Relaxed structures from a DFT study of Li on C's site in SiC (F-43m)

They can include metastable forms and reference structures, such as a clean host or a free molecule. Learned potentials proposed many of the starting structures, and made any amorphous part.

A periodic cell (C35LiSi36, charge +1, net moment 2 μB), relaxed in DD-RSH-CAM:
72
Lattice="0 -4.3567 8.7134 8.7134 0 4.3567 -4.3567 8.7134 0" pbc="T T T"
Si -0.002 0.083 0.039
C -1.153 3.291 1.055
Li 2.055 2.009 2.029
Si 2.237 -0.198 2.247
Si -0.208 2.151 2.161
Si -2.215 4.364 2.172
Si 0.016 6.498 2.174
C 1.07 3.209 3.21
C 1.065 -1.16 3.305
C -1.156 1.056 3.3
C 3.268 1.063 3.261
C -1.095 5.422 3.256
C 3.258 5.435 3.257
C 1.091 7.61 3.257
Si 6.503 2.174 4.338
Si -0.014 4.324 4.328
Si 4.34 4.344 4.346
Si 2.19 6.536 4.343
Si -0.019 -0.019 4.35
Si 4.362 -0.023 4.351
Si 2.166 2.156 4.386
Si -2.181 6.491 4.374
C 3.264 -1.106 5.43
C 1.07 1.079 5.426
C 5.435 1.077 5.438
C -1.1 3.246 5.429
C 3.256 3.251 5.433
C 1.108 5.425 5.403
C 5.417 5.441 5.434
C -3.28 5.417 5.45
C 3.278 7.645 5.457
Si -0.024 -2.185 6.505
Si 2.175 0.004 6.5
Si 6.508 -0.017 6.535
Si -0.017 2.163 6.525
Si 4.349 2.166 6.527
Si -2.184 4.332 6.521
Si 2.17 4.342 6.522
Si 0.017 6.517 6.494
Si 4.337 6.517 6.533
C 1.058 -1.065 7.554
C 5.425 -1.112 7.612
C -1.109 1.075 7.608
C 3.255 1.074 7.609
C 1.081 3.248 7.606
C 5.428 3.257 7.617
C -1.051 5.409 7.556
C 3.25 5.428 7.612
C -3.269 3.301 7.665
Si 2.198 -2.17 8.5
Si 6.525 -2.193 8.694
Si -0.018 -0.01 8.692
Si 4.337 -0.017 8.695
Si -2.191 2.159 8.707
Si 2.173 2.168 8.698
Si 6.495 2.168 8.725
Si -0.001 4.333 8.698
Si 4.341 4.344 8.707
C 5.448 -3.293 9.785
C 3.241 -1.135 9.775
C 7.599 -1.101 9.783
C 1.087 1.066 9.778
C 5.406 1.083 9.82
C -1.058 3.202 9.782
C 3.257 3.255 9.798
Si 4.4 -2.206 10.87
Si 2.168 0.021 10.864
Si 6.517 -0.01 10.878
Si 4.341 2.188 10.905
Si 2.182 4.342 10.887
C 7.613 -3.252 11.974
C 5.422 -1.099 11.963

A periodic cell (C35LiSi36, net moment 1 μB), relaxed in DD-RSH-CAM:
72
Lattice="0 -4.3567 8.7134 8.7134 0 4.3567 -4.3567 8.7134 0" pbc="T T T"
Si -0.008 0.204 0.177
C -1.168 3.307 1.048
Si -0.246 2.03 2.045
Li 2.057 2.012 2.019
Si 2.24 -0.183 2.2
Si -2.213 4.364 2.167
Si 0.024 6.5 2.175
C 1.058 3.181 3.182
C 1.067 -1.152 3.29
C -1.177 1.05 3.316
C 3.273 1.061 3.255
C -1.093 5.422 3.251
C 3.254 5.44 3.259
C 1.096 7.612 3.259
Si -0.022 -0.015 4.344
Si 4.36 -0.023 4.347
Si 6.502 2.181 4.331
Si -0.016 4.303 4.307
Si 4.335 4.35 4.344
Si 2.161 2.152 4.372
Si -2.178 6.498 4.365
Si 2.196 6.54 4.351
C 3.265 -1.106 5.429
C 1.075 1.074 5.427
C 5.436 1.077 5.438
C -1.102 3.244 5.428
C 3.255 3.248 5.429
C -3.274 5.421 5.447
C 1.108 5.416 5.389
C 5.413 5.442 5.436
C 3.263 7.633 5.467
Si -0.022 -2.186 6.51
Si 2.176 -0.004 6.511
Si 6.501 -0.029 6.543
Si -0.015 2.163 6.522
Si 4.347 2.162 6.526
Si -2.187 4.332 6.53
Si 2.171 4.344 6.516
Si 0.019 6.507 6.488
Si 4.328 6.519 6.528
C -1.031 5.401 7.541
C 1.062 -1.073 7.562
C 5.415 -1.118 7.617
C -1.108 1.077 7.603
C 3.258 1.073 7.615
C 1.091 3.244 7.604
C 5.427 3.257 7.615
C 3.252 5.423 7.617
C -3.278 3.341 7.705
Si 2.213 -2.207 8.525
Si 6.524 -2.195 8.695
Si -0.017 -0.01 8.694
Si 4.336 -0.018 8.706
Si -2.196 2.168 8.705
Si 2.179 2.168 8.705
Si 6.495 2.165 8.729
Si 0.008 4.329 8.693
Si 4.345 4.343 8.71
C 5.449 -3.294 9.789
C 3.258 -1.126 9.776
C 7.6 -1.101 9.781
C 1.093 1.063 9.783
C 5.399 1.098 9.831
C -1.039 3.189 9.776
C 3.262 3.258 9.804
Si 4.4 -2.199 10.869
Si 2.17 0.01 10.866
Si 6.514 -0.003 10.873
Si 4.348 2.215 10.936
Si 2.193 4.349 10.896
C 7.612 -3.24 11.973
C 5.417 -1.089 11.962

A periodic cell (C35LiSi36, charge -1), relaxed in DD-RSH-CAM:
72
Lattice="0 -4.3567 8.7134 8.7134 0 4.3567 -4.3567 8.7134 0" pbc="T T T"
Si 0.305 0.328 0.316
C -1.188 3.332 1.054
Li 1.935 1.924 1.925
Si 2.115 -0.251 2.122
Si -0.251 2.104 2.095
Si -2.223 4.381 2.171
Si 0.038 6.498 2.182
C 3.22 1.033 3.212
C 1.054 3.207 3.194
C 1.06 -1.196 3.335
C -1.192 1.059 3.319
C -1.09 5.426 3.261
C 3.257 5.446 3.261
C 1.108 7.621 3.266
Si -0.028 -0.023 4.338
Si 4.339 -0.019 4.325
Si 2.155 2.15 4.339
Si 6.514 2.178 4.326
Si 0 4.32 4.318
Si 4.335 4.351 4.343
Si -2.183 6.486 4.386
Si 2.233 6.58 4.368
C 3.266 -1.104 5.43
C 1.072 1.084 5.405
C 5.425 1.079 5.425
C -1.091 3.243 5.419
C 3.249 3.243 5.42
C 1.124 5.436 5.395
C 5.405 5.45 5.438
C -3.272 5.406 5.465
C 3.31 7.682 5.476
Si -0.028 -2.185 6.518
Si 2.174 0.016 6.49
Si 6.51 -0.024 6.528
Si -0.014 2.158 6.516
Si 4.347 2.165 6.52
Si -2.174 4.315 6.535
Si 2.169 4.34 6.515
Si 0.027 6.513 6.492
Si 4.317 6.528 6.537
C 1.063 -1.034 7.521
C -1.019 5.404 7.533
C 5.417 -1.111 7.617
C -1.104 1.063 7.595
C 3.258 1.078 7.611
C 1.088 3.239 7.606
C 5.423 3.259 7.617
C 3.244 5.412 7.622
C -3.24 3.314 7.688
Si 2.112 -2.253 8.463
Si 6.515 -2.199 8.696
Si -0.015 -0.011 8.687
Si 4.319 -0.032 8.706
Si -2.184 2.16 8.696
Si 2.182 2.169 8.712
Si 6.487 2.162 8.734
Si 0.005 4.325 8.703
Si 4.344 4.342 8.721
C 5.453 -3.298 9.802
C 3.215 -1.161 9.757
C 7.591 -1.104 9.776
C 1.101 1.056 9.784
C 5.39 1.088 9.83
C -1.021 3.161 9.783
C 3.264 3.26 9.818
Si 4.358 -2.218 10.86
Si 2.174 -0.003 10.865
Si 6.505 -0.016 10.873
Si 4.364 2.221 10.949
Si 2.227 4.37 10.936
C 7.663 -3.231 12.021
C 5.401 -1.104 11.955

A periodic cell (C35LiSi36, charge +1), relaxed in DD-RSH-CAM:
72
Lattice="0 -4.3567 8.7134 8.7134 0 4.3567 -4.3567 8.7134 0" pbc="T T T"
C -1.168 3.294 1.053
Si -0.242 2.041 2.055
Li 2.108 2.071 2.08
Si 2.328 -0.14 2.176
Si -2.22 4.359 2.167
Si 0.017 6.493 2.17
C 1.076 -1.084 3.214
C 1.052 3.184 3.2
C -1.103 5.425 3.245
C -1.172 1.049 3.31
C 3.285 1.077 3.263
C 3.25 5.441 3.264
C 1.082 7.606 3.253
Si -0.015 -0.007 4.34
Si 6.495 2.179 4.331
Si -0.034 4.304 4.315
Si 4.336 4.349 4.343
Si -2.181 6.522 4.337
Si 2.166 6.52 4.345
Si 4.365 -0.025 4.355
Si 2.157 2.15 4.399
Si 8.583 0.115 4.469
C 3.259 -1.106 5.428
C 5.433 1.076 5.439
C -1.112 3.243 5.437
C 3.257 3.25 5.432
C -3.278 5.439 5.422
C 1.093 5.405 5.391
C 5.415 5.442 5.43
C 1.073 1.056 5.452
C 3.22 7.604 5.461
Si -0.019 -2.198 6.511
Si 2.176 -0.032 6.538
Si 6.49 -0.032 6.546
Si -0.017 2.163 6.529
Si 4.342 2.159 6.528
Si -2.2 4.344 6.52
Si 2.174 4.346 6.514
Si 0.02 6.508 6.482
Si 4.328 6.522 6.51
C -1.036 5.396 7.544
C 1.07 -1.143 7.634
C 5.41 -1.117 7.622
C -1.103 1.073 7.609
C 3.256 1.065 7.62
C 1.1 3.242 7.599
C 5.422 3.254 7.614
C 3.259 5.432 7.609
C -3.297 3.347 7.702
Si 2.325 -2.187 8.577
Si 6.532 -2.193 8.692
Si -0.019 -0.019 8.71
Si 4.35 -0.003 8.71
Si -2.201 2.166 8.698
Si 2.177 2.164 8.703
Si 6.494 2.17 8.727
Si 0.021 4.324 8.679
Si 4.34 4.344 8.702
C 5.446 -3.292 9.776
C 3.281 -1.102 9.801
C 7.615 -1.101 9.782
C 1.089 1.063 9.784
C 5.407 1.1 9.831
C -1.034 3.193 9.755
C 3.258 3.257 9.798
Si 4.427 -2.191 10.876
Si 2.165 0.025 10.88
Si 6.525 -0.001 10.872
Si 4.337 2.208 10.925
Si 2.17 4.338 10.876
C 7.581 -3.25 11.949
C 5.43 -1.083 11.965
